MnRh6Co (P-6m2)

The starting structure is that of RuRh3 (P6_3/mmc), with Ru replaced by equal parts of Mn and Co in one ordered arrangement.

We optimised the atoms and lattice with plane-wave PBE in VASP, keeping the symmetry. For comparison we relaxed it with the machine-learned potential MACE-MPA-0.

Computing times, on virtual CPUs of a shared server
Method | k-points | One run
PBE (VASP) | 9×9×9 | 1.9 min on 6 CPUs
MACE-MPA-0 | n/a | under 1 s on 1 CPU
One run is the wall time to compute the 8-atom cell from scratch, at fixed geometry with those k-points, plus any analysis of its bands, orbitals and charges, which differs between methods.

The density of states is a broadened average over interpolated bands, and can be 20% or more from the value at the Fermi level itself. The formation energy's elemental references include antiferromagnetic fcc Mn. Bulk MnRh6Co was computed with one antiparallel order, which can lower its symmetry. At its relaxed geometry under PBE, the parallel order ends about 25 meV per magnetic atom higher, and no other order was tried. The k-mesh alone can make changes of about 3% in the density of states, so its trend here is hardly resolved.

The crystal is hexagonal (P-6m2). Its primitive cell in extended XYZ format, in Å:
8
Lattice="4.6782 0 -2.701 -4.6782 0 -2.701 0 4.3064 0" pbc="T T T"
Mn 0 2.153 0
Co -1.559 0 -2.701
Rh 0.775 0 -4.059
Rh 0.775 0 -1.343
Rh 3.128 0 -2.701
Rh -2.326 2.153 -4.029
Rh -2.326 2.153 -1.373
Rh -0.026 2.153 -2.701

Formation energy (eV/atom): PBE gives −0.035, MACE-MPA-0 gives −0.032
Spin moment per atom (μB): PBE gives 0.04
Volume per atom (Å³): PBE gives 13.60, MACE-MPA-0 gives 13.70
Bulk modulus (GPa): MACE-MPA-0 gives 214
Density of states at E_F (states/eV per atom): PBE gives 1.41

It has no band gap in PBE, and the states at the Fermi level are mainly Rh d.

At 0 K, MACE-MPA-0 finds no imaginary vibration in a supercell of 64 atoms.